Relaxed structures: Na4AgI5

Films of Na4AgI5 with (11-20) faces were cut to different thicknesses. Each has the bulk's composition, and bare surfaces. Indices refer to the conventional cell of the ordered crystal (R-3m). On the cubic axes of the simpler crystal in which Na and Ag aren't told apart, (11-20) is of the type {110}. The in-plane lattice was held at the bulk's, and all atoms relaxed.

Na4AgI5 (R-3m), relaxed in r2SCAN+rVV10:
{"group": "R-3m", "cell": {"a": 4.474, "c": 54.76}, "sites": [["Ag", "3a", 0, 0, 0], ["I", "3b", 0, 0, 0.5], ["I", "6c", 0, 0, 0.0986], ["I", "6c", 0, 0, 0.3029], ["Na", "6c", 0, 0, 0.2007], ["Na", "6c", 0, 0, 0.398]]}

The (11-20) surface of Na4AgI5 (R-3m), 4.5 Å film, relaxed in HSE06:
20
Lattice="18.6944 -0.0083 0 -1.0985 7.7842 0 0 0 15.2301" pbc="T T F"
I 1.338 1.904 6.196
I 16.258 5.872 6.196
I 9.347 -0.004 6.362
I 12.818 3.087 6.414
I 4.778 4.689 6.414
Na 15.066 0.8 6.873
Na 7.076 2.351 6.92
Na 10.52 5.425 6.92
Na 2.53 6.976 6.873
Ag -0.549 3.892 7.374
Ag 0 0 7.856
Na 11.069 1.532 8.31
Na 6.527 6.243 8.31
Na 3.08 3.084 8.357
Na 14.516 4.692 8.357
I 5.327 0.797 8.816
I 12.269 6.979 8.816
I 8.798 3.888 8.868
I 16.807 1.98 9.034
I 0.789 5.796 9.034

The (11-20) surface of Na4AgI5 (R-3m), 4.5 Å film, relaxed in PBEsol:
20
Lattice="18.4281 0 0 -1.0795 7.6493 0 0 0 15.2301" pbc="T T F"
I 1.216 1.927 6.151
I 16.133 5.722 6.151
I 9.214 0 6.384
I 12.719 3.041 6.444
I 4.629 4.608 6.444
Na 14.978 0.793 6.843
Na 2.371 6.857 6.843
Na 6.937 2.316 6.903
Na 10.412 5.333 6.903
Ag -0.54 3.825 7.415
Ag 0 0 7.815
Na 10.952 1.509 8.327
Na 6.397 6.141 8.327
Na 2.911 3.032 8.387
Na 14.438 4.617 8.387
I 5.169 0.783 8.786
I 8.674 3.825 8.846
I 12.18 6.866 8.786
I 16.673 1.898 9.079
I 0.676 5.752 9.079

The (11-20) surface of Na4AgI5 (R-3m), 4.5 Å film, relaxed in r2SCAN:
20
Lattice="18.6206 -0.007 0 -1.0936 7.7498 0 0 0 15.2301" pbc="T T F"
I 1.321 1.897 6.181
I 16.206 5.846 6.181
I 9.31 -0.004 6.368
I 12.791 3.07 6.424
I 4.736 4.672 6.424
Na 15.049 0.779 6.843
Na 2.478 6.963 6.843
Na 7.037 2.344 6.898
Na 10.49 5.399 6.898
Ag -0.547 3.875 7.363
Ag 0 0 7.867
Na 11.036 1.524 8.332
Na 6.491 6.219 8.332
Na 3.025 3.089 8.387
Na 14.502 4.654 8.387
I 5.283 0.798 8.806
I 12.244 6.945 8.806
I 8.763 3.871 8.862
I 16.753 1.971 9.049
I 0.774 5.772 9.049

The (11-20) surface of Na4AgI5 (R-3m), 6.7 Å film, relaxed in HSE06:
30
Lattice="18.6944 -0.0083 0 -1.0985 7.7842 0 0 0 17.4601" pbc="T T F"
I 9.347 -0.004 6.429
I 12.586 3.221 6.394
I 5.01 4.555 6.394
Na 14.734 1.016 6.543
I 1.271 1.814 6.482
I 16.324 5.962 6.482
Na 2.862 6.76 6.543
Na 7.164 2.271 6.659
Na 10.432 5.505 6.659
Ag -0.549 3.892 6.864
Ag 0 0 8.73
I 5.396 0.737 8.73
Na 11.021 1.581 8.73
I 16.458 2.105 8.73
Na 3.134 3.126 8.73
I 8.798 3.888 8.73
Na 14.462 4.65 8.73
I 1.138 5.671 8.73
Na 6.575 6.195 8.73
I 12.2 7.039 8.73
Ag -0.549 3.892 10.596
Na 7.164 2.271 10.801
Na 10.432 5.505 10.801
Na 14.734 1.016 10.917
Na 2.862 6.76 10.917
I 9.347 -0.004 11.031
I 1.271 1.814 10.978
I 16.324 5.962 10.978
I 12.586 3.221 11.066
I 5.01 4.555 11.066

The (11-20) surface of Na4AgI5 (R-3m), 6.7 Å film, relaxed in PBEsol:
30
Lattice="18.4281 0 0 -1.0795 7.6493 0 0 0 17.4601" pbc="T T F"
I 12.465 3.113 6.407
I 4.884 4.537 6.407
I 9.214 0 6.456
Na 14.635 0.864 6.475
Na 2.714 6.785 6.475
I 1.23 1.762 6.561
I 16.118 5.887 6.561
Na 7.037 2.261 6.66
Na 10.312 5.389 6.66
Ag -0.54 3.825 7.177
Ag 0 0 8.73
I 5.287 0.751 8.73
Na 10.893 1.539 8.73
I 16.206 2.021 8.73
Na 3.118 3.124 8.73
I 8.674 3.825 8.73
Na 14.23 4.525 8.73
I 1.143 5.629 8.73
Na 6.456 6.11 8.73
I 12.062 6.898 8.73
Ag -0.54 3.825 10.283
Na 7.037 2.261 10.8
Na 10.312 5.389 10.8
I 1.23 1.762 10.899
I 16.118 5.887 10.899
I 9.214 0 11.005
Na 14.635 0.864 10.985
Na 2.714 6.785 10.985
I 12.465 3.113 11.053
I 4.884 4.537 11.053

The (11-20) surface of Na4AgI5 (R-3m), 6.7 Å film, relaxed in r2SCAN:
30
Lattice="18.6206 -0.007 0 -1.0936 7.7498 0 0 0 17.4601" pbc="T T F"
I 9.31 -0.004 6.435
I 12.58 3.146 6.392
I 4.947 4.597 6.392
Na 14.759 0.865 6.489
I 1.293 1.785 6.517
I 16.234 5.958 6.517
Na 2.768 6.877 6.489
Na 7.12 2.294 6.647
Na 10.407 5.449 6.647
Ag -0.547 3.875 7.082
Ag 0 0 8.73
I 5.373 0.767 8.73
Na 10.992 1.556 8.73
I 16.35 2.076 8.73
Na 3.172 3.155 8.73
I 8.763 3.871 8.73
Na 14.354 4.587 8.73
I 1.177 5.666 8.73
Na 6.534 6.186 8.73
I 12.154 6.976 8.73
Ag -0.547 3.875 10.378
Na 7.12 2.294 10.813
Na 10.407 5.449 10.813
I 1.293 1.785 10.943
I 16.234 5.958 10.943
I 9.31 -0.004 11.025
Na 14.759 0.865 10.971
Na 2.768 6.877 10.971
I 12.58 3.146 11.068
I 4.947 4.597 11.068

The (11-20) surface of Na4AgI5 (R-3m), 8.9 Å film, relaxed in HSE06:
40
Lattice="18.6944 -0.0083 0 -1.0985 7.7842 0 0 0 19.6902" pbc="T T F"
I 1.429 2 6.153
I 16.167 5.776 6.153
I 9.347 -0.004 6.318
I 12.667 3.067 6.312
I 4.929 4.709 6.312
Na 14.846 0.787 6.624
Na 2.749 6.988 6.624
Na 7.142 2.358 6.709
Na 10.454 5.418 6.709
Ag -0.549 3.892 7.134
Ag 0 0 7.54
Na 11.048 1.504 8.484
Na 3.118 3.295 8.481
Na 14.478 4.481 8.481
Na 6.548 6.272 8.484
I 5.384 0.874 8.724
I 16.665 1.927 8.717
I 0.931 5.849 8.717
I 12.212 6.902 8.724
I 8.798 3.888 8.788
I 9.347 -0.004 10.902
I 1.48 1.957 10.974
I 12.762 3.01 10.966
I 4.834 4.766 10.966
I 16.116 5.819 10.974
Na 15.028 0.588 11.209
Na 7.098 2.38 11.207
Na 10.498 5.396 11.207
Na 2.568 7.187 11.209
Ag -0.549 3.892 12.15
Ag 0 0 12.556
Na 11.003 1.526 12.981
Na 6.593 6.25 12.981
Na 3.299 3.096 13.066
Na 14.297 4.68 13.066
I 5.478 0.817 13.378
I 8.798 3.888 13.372
I 12.118 6.959 13.378
I 16.716 1.884 13.537
I 0.88 5.892 13.537

The (11-20) surface of Na4AgI5 (R-3m), 8.9 Å film, relaxed in PBEsol:
40
Lattice="18.4281 0 0 -1.0795 7.6493 0 0 0 19.6902" pbc="T T F"
I 1.355 1.995 6.166
I 15.994 5.654 6.166
I 12.522 3.015 6.346
I 4.827 4.634 6.346
I 9.214 0 6.375
Na 14.721 0.767 6.626
Na 2.627 6.882 6.626
Na 7.026 2.315 6.738
Na 10.323 5.334 6.738
Ag -0.54 3.825 7.224
Ag 0 0 7.563
Na 10.92 1.488 8.525
Na 3.03 3.254 8.494
Na 14.318 4.396 8.494
Na 6.429 6.162 8.525
I 5.257 0.86 8.751
I 16.51 1.857 8.761
I 8.674 3.825 8.819
I 0.838 5.793 8.761
I 12.092 6.79 8.751
I 9.214 0 10.871
I 1.378 1.968 10.93
I 12.632 2.965 10.939
I 4.717 4.684 10.939
I 15.971 5.681 10.93
Na 14.858 0.571 11.196
Na 6.969 2.337 11.165
Na 10.38 5.312 11.165
Na 2.491 7.078 11.196
Ag -0.54 3.825 12.127
Ag 0 0 12.467
Na 10.863 1.509 12.952
Na 6.486 6.14 12.952
Na 3.167 3.057 13.064
Na 14.182 4.592 13.064
I 5.366 0.809 13.344
I 8.674 3.825 13.315
I 11.982 6.84 13.344
I 16.534 1.83 13.524
I 0.815 5.82 13.524

The (11-20) surface of Na4AgI5 (R-3m), 8.9 Å film, relaxed in r2SCAN:
40
Lattice="18.6206 -0.007 0 -1.0936 7.7498 0 0 0 19.6902" pbc="T T F"
I 1.414 1.954 6.202
I 16.113 5.789 6.202
I 9.31 -0.004 6.338
I 12.63 3.039 6.32
I 4.897 4.703 6.32
Na 14.843 0.759 6.621
Na 2.683 6.984 6.621
Na 7.11 2.35 6.698
Na 10.417 5.392 6.698
Ag -0.547 3.875 7.186
Ag 0 0 7.711
Na 11.008 1.5 8.51
Na 3.13 3.289 8.491
Na 14.397 4.454 8.491
Na 6.519 6.243 8.51
I 5.362 0.87 8.73
I 12.165 6.873 8.73
I 16.588 1.949 8.777
I 8.763 3.871 8.791
I 0.938 5.794 8.777
I 9.31 -0.004 10.899
I 1.485 1.919 10.914
I 16.042 5.824 10.914
I 12.712 2.998 10.96
I 4.815 4.745 10.96
Na 14.944 0.579 11.199
Na 7.065 2.368 11.18
Na 10.462 5.375 11.18
Na 2.583 7.164 11.199
Ag -0.547 3.875 11.979
Ag 0 0 12.504
Na 10.964 1.517 12.992
Na 6.563 6.225 12.992
Na 3.23 3.109 13.069
Na 14.297 4.633 13.069
I 5.444 0.828 13.37
I 8.763 3.871 13.352
I 12.083 6.914 13.37
I 16.66 1.914 13.488
I 0.867 5.829 13.488

The (11-20) surface of Na4AgI5 (R-3m), 8.9 Å film, relaxed in r2SCAN+rVV10:
40
Lattice="18.4354 -0.0069 0 -1.0828 7.6726 0 0 0 19.6902" pbc="T T F"
I 1.366 1.849 6.306
I 12.53 2.988 6.32
I 4.823 4.678 6.32
I 15.986 5.817 6.306
I 9.218 -0.003 6.352
Na 14.79 0.715 6.647
Na 2.563 6.951 6.647
Na 7.028 2.333 6.684
Na 10.325 5.333 6.684
Ag -0.541 3.836 7.217
Ag 0 0 8.059
Na 10.9 1.489 8.521
Na 3.148 3.245 8.486
Na 14.204 4.42 8.486
Na 6.452 6.177 8.521
I 5.315 0.85 8.739
I 12.037 6.815 8.739
I 8.676 3.833 8.793
I 16.384 2.012 8.869
I 0.969 5.653 8.869
I 1.51 1.817 10.821
I 15.842 5.849 10.821
I 9.218 -0.003 10.897
I 12.579 2.979 10.951
I 4.774 4.687 10.951
Na 14.746 0.584 11.204
Na 6.994 2.341 11.169
Na 10.359 5.325 11.169
Na 2.607 7.082 11.204
Ag -0.541 3.836 11.632
Ag 0 0 12.474
Na 10.866 1.497 13.006
Na 3.104 3.115 13.044
Na 14.248 4.551 13.044
Na 6.487 6.169 13.006
I 8.676 3.833 13.339
I 5.364 0.841 13.37
I 16.528 1.981 13.384
I 0.825 5.685 13.384
I 11.988 6.825 13.37
